Crystal record: Mn3Al9P (P63/mmc)

The starting structure is that of Mn3Al9Si (P63/mmc), with Si replaced by P.

VASP relaxed the atoms and the lattice in PBE, with PBE PAW potentials (Al, P, Mn_pv), a 520 eV cutoff, Gaussian smearing of 0.1 eV and 4×4×4 k-points along the computed cell's own vectors. The spins are collinear and spin–orbit coupling is left out, so no moment has an orbital part. An atom's moment is the part within a sphere round it, so the atoms' moments needn't add up to the cell's. In a test, such moments on V to Ni lay typically 0.2 to 0.4 μB from measured ordered moments. In a test, a search of spin orders like the one below ended with antiparallel spins for three in four known antiferromagnets, and with parallel ones for seven in eight ferromagnets.

Computing times, on virtual CPUs of a shared Intel Xeon server
Method | k-points | Work | Runs | Total CPU time
PBE (VASP) | 4×4×4 | 1 cell of 26 atoms, relaxed | 4 | 2.2 h
A total includes any relaxation, mostly from another method's geometry, and further runs for band edges, spin states, other properties or references, whose cells and meshes can differ.

The PBE formation energy is against the pure elements, each relaxed by the same method, and has no fitted corrections. In a test on known compounds, such values lay typically 0.05 eV per atom from measured enthalpies, and over 0.18 in one case of ten. It doesn't show whether the crystal is stable against other compounds.

The crystal is hexagonal, P63/mmc (No. 194), with a = 7.487 Å, c = 7.513 Å. These and the sites are of the conventional cell, and the computed one has 26 atoms.

Element | Site | Position | Spin moment in PBE (μB)
Al | 12k | 0.2002, 0.4004, 0.0647 | −0.01
Al | 6h | 0.5421, 0.0842, 1/4 | −0.01
P | 2a | 0, 0, 0 | −0.03
Mn | 6h | 0.2375, 0.1187, 1/4 | 0.61

Property | Method and value
Net spin moment of the 26-atom cell | PBE gives 3.18 μB
Formation energy | PBE gives −0.263 eV/atom
Volume | PBE gives 14.03 Å³ per atom

In PBE the state given has parallel spins, and no gap or one of under 0.1 eV. Its spins started with sizes of 4 μB on Mn. The crystal was first relaxed from a start with parallel spins, and two other patterns of signs were then tried at that geometry. The first state is the one given. The nearest other had antiparallel spins that cancel, and lay 2 meV per atom of Mn above it. So small a difference leaves the true order open. The relaxation kept the symmetry of the atoms and their starting spins. Any distortions of under 0.02 Å were then averaged out.